Crystal record: BaSm2Se3 (P-3m1)

This crystal was derived from BaLa2Se3 (P-3m1) by replacing La by Sm.

How was it computed?
Structure relaxed by PBEsol in our DFT code. Relaxed separately: the machine-learned potential PET-OMat-S and r2SCAN (our DFT code).

Computing times, on virtual CPUs of a shared AMD EPYC server
Method | k-points | One run
PBEsol (our DFT code) | 10×10×4 | 2 min on 1 CPU
r2SCAN (our DFT code) | 10×10×4 | 2 min on 2 CPUs
PET-OMat-S | n/a | under 1 s on 1 CPU
One run is the wall time to compute the 6-atom cell from scratch, at fixed geometry with those k-points, plus any analysis of its bands, orbitals and charges, which differs between methods.

PBEsol: Without U the 4f levels lie too near the Fermi level. r2SCAN: Without U the 4f levels lie too near the Fermi level. Bulk BaSm2Se3 was computed with parallel spins. At its relaxed geometry under PBEsol, the lower of two antiparallel starts ends within 15 meV per magnetic atom, so the true order is left open.

Where are the atoms?
The crystal is trigonal (P-3m1). Its primitive cell in JSON:
{"lattice_angstrom": [[4.3164, 0.0, 0.0], [-2.1582, 3.7381, 0.0], [0.0, 0.0, 10.7647]], "species": ["Se", "Se", "Se", "Ba", "Sm", "Sm"], "fractional": [[0.0, 0.0, 0.5], [0.3333, 0.6667, 0.8115], [0.6667, 0.3333, 0.1885], [0.0, 0.0, 0.0], [0.3333, 0.6667, 0.3429], [0.6667, 0.3333, 0.6571]]}

What is known of its stability?
At 0 K, PET-OMat-S finds no imaginary vibration in a supercell of 24 atoms.

What does the calculation predict?
Method | Formation energy (eV/atom) | Spin moment per atom (μB) | Volume per atom (Å³) | Bulk modulus (GPa)
PBEsol | −2.041 | 1.97 | 28.95 | n/a
PET-OMat-S | −1.869 | n/a | 28.78 | 58
r2SCAN | −2.342 | 1.98 | 30.94 | n/a

It has no band gap in PBEsol. r2SCAN-L in the program VASP has no result, as it failed a test of convergence. The hybrid HSE06 in the program VASP has no result, as it failed a test of convergence.